In5B2PSb6 (R3m)

In5B2PSb6 was built from In5Ga2AsSb6 (R3m; itself made from InSb by substitution) by replacing Ga by B, then replacing As by P.

The geometry is from r2SCAN (our DFT code, 500 eV cutoff) under symmetry constraints. Values from PBEsol (our DFT code) and the machine-learned potential PET-OMat-S follow a separate relaxation.

Computing times, on virtual CPUs of a shared Intel Xeon server
Method | k-points | One run
r2SCAN (our DFT code) | 9×9×9 | 3.6 min on 12 CPUs
r2SCAN (VASP) | 9×9×9 | not given
PBEsol (our DFT code) | 9×9×9 | 3.9 min on 8 CPUs
r2SCAN+D3(BJ)-ATM (our DFT code) | 9×9×9 | 12 min on 2 CPUs
HSE12+SOC (our DFT code) | 5×5×5 | 19 min on 16 CPUs
PET-OMat-S | n/a | under 1 s on 1 CPU
One run is the wall time to compute the 14-atom cell from scratch, at fixed geometry with those k-points, plus any analysis of its bands, orbitals and charges, which differs between methods.

The formation energy's elemental references include orthorhombic P. The density of states is a broadened average over interpolated bands, and can be 20% or more from the value at the Fermi level itself.

Property | r2SCAN | PBEsol | PET-OMat-S
Formation energy (eV/atom) | 0.099 | 0.222 | 0.198
Volume per atom (Å³) | 28.82 | 28.21 | 29.51
Bulk modulus (GPa) | n/a | n/a | 46
Density of states within 0.4 eV of E_F (states/eV per atom) | 0.08 | 0.11 | n/a

It has no band gap in r2SCAN.

At 0 K, PET-OMat-S finds no imaginary vibration in a supercell of 56 atoms. In r2SCAN it is unstable against its elements.

The crystal is trigonal (R3m). Its primitive cell in extended XYZ format, in Å:
14
Lattice="-4.308 0 0 2.154 -3.7308 0 2.154 1.2436 25.1064" pbc="T T T"
B -2.154 -1.244 6.578
B 0 -2.487 3.617
P 0 -2.487 1.656
In 0 0 0.837
In 0 0 21.956
In 2.154 -1.244 17.989
In 0 -2.487 14.017
In 0 0 10.046
Sb 0 -2.487 23.113
Sb 0 0 19.152
Sb 2.154 -1.244 15.19
Sb 0 -2.487 11.225
Sb 0 0 7.227
Sb -2.154 -1.244 4.31